Relaxed structures: WMo3SeTe7

In WMo3SeTe7, one Mo atom in 12 (site 3 of 3) was replaced by V or Cr. All runs used one cell of 48 atoms, in which the atoms and the lattice relaxed.

WMo3SeTe7 (P3m1), relaxed in r2SCAN+rVV10:
{"group": "P3m1", "cell": {"a": 3.509, "c": 28.136}, "sites": [["Mo", "1a", 0, 0, 0.1238], ["Mo", "1c", "2/3", "1/3", 0.377], ["Mo", "1c", "2/3", "1/3", 0.8707], ["Se", "1c", "2/3", "1/3", 0.6876], ["Te", "1a", 0, 0, 0.3128], ["Te", "1a", 0, 0, 0.4412], ["Te", "1a", 0, 0, 0.8065], ["Te", "1a", 0, 0, 0.9349], ["Te", "1c", "2/3", "1/3", 0.0596], ["Te", "1c", "2/3", "1/3", 0.188], ["Te", "1c", "2/3", "1/3", 0.5666], ["W", "1a", 0, 0, 0.6314]]}

Cr substituting for Mo (site 3 of 3) in WMo3SeTe7 (P3m1), 1 in 12, relaxed in r2SCAN+rVV10 (doubtful):
{"group": "P3m1", "cell": {"a": 7.01, "c": 28.119}, "sites": [["Cr", "1a", 0, 0, 0.1295], ["Mo", "1a", 0, 0, 0.6229], ["Mo", "1c", "2/3", "1/3", 0.8768], ["Mo", "3d", 0, 0.5, 0.6229], ["Mo", "3d", 0.1666, 0.3333, 0.8767], ["Mo", "3d", 0.5021, 0.0042, 0.1295], ["Se", "1a", 0, 0, 0.3117], ["Se", "3d", 0.0003, 0.5002, 0.3116], ["Te", "1a", 0, 0, 0.4329], ["Te", "1a", 0, 0, 0.8124], ["Te", "1a", 0, 0, 0.941], ["Te", "1c", "2/3", "1/3", 0.0644], ["Te", "1c", "2/3", "1/3", 0.1946], ["Te", "1c", "2/3", "1/3", 0.5587], ["Te", "1c", "2/3", "1/3", 0.6873], ["Te", "3d", 0.0003, 0.5001, 0.9411], ["Te", "3d", 0.1624, 0.3248, 0.067], ["Te", "3d", 0.1624, 0.3249, 0.192], ["Te", "3d", 0.1667, 0.3333, 0.6873], ["Te", "3d", 0.1667, 0.3333, 0.5587], ["Te", "3d", 0.5001, 0.0001, 0.8124], ["Te", "3d", 0.5001, 0.0001, 0.4328], ["W", "1c", "2/3", "1/3", 0.3679], ["W", "3d", 0.1666, 0.3333, 0.368]]}

Cr substituting for Mo (site 3 of 3) in WMo3SeTe7 (P3m1), 1 in 12, relaxed in rVV10:
{"group": "P3m1", "cell": {"a": 7.124, "c": 28.187}, "sites": [["Cr", "1a", 0, 0, 0.1295], ["Mo", "1a", 0, 0, 0.6229], ["Mo", "1c", "2/3", "1/3", 0.8768], ["Mo", "3d", 0, 0.5, 0.6229], ["Mo", "3d", 0.1667, 0.3334, 0.8766], ["Mo", "3d", 0.502, 0.0041, 0.1295], ["Se", "1a", 0, 0, 0.3109], ["Se", "3d", 0.0004, 0.5002, 0.3108], ["Te", "1a", 0, 0, 0.4339], ["Te", "1a", 0, 0, 0.8115], ["Te", "1a", 0, 0, 0.9419], ["Te", "1c", "2/3", "1/3", 0.0636], ["Te", "1c", "2/3", "1/3", 0.1955], ["Te", "1c", "2/3", "1/3", 0.5577], ["Te", "1c", "2/3", "1/3", 0.6881], ["Te", "3d", 0.0004, 0.5002, 0.942], ["Te", "3d", 0.1627, 0.3253, 0.1929], ["Te", "3d", 0.1627, 0.3254, 0.0661], ["Te", "3d", 0.1667, 0.3333, 0.6881], ["Te", "3d", 0.1667, 0.3333, 0.5577], ["Te", "3d", 0.5001, 0.0001, 0.4338], ["Te", "3d", 0.5001, 0.0002, 0.8115], ["W", "1c", "2/3", "1/3", 0.3679], ["W", "3d", 0.1666, 0.3333, 0.368]]}
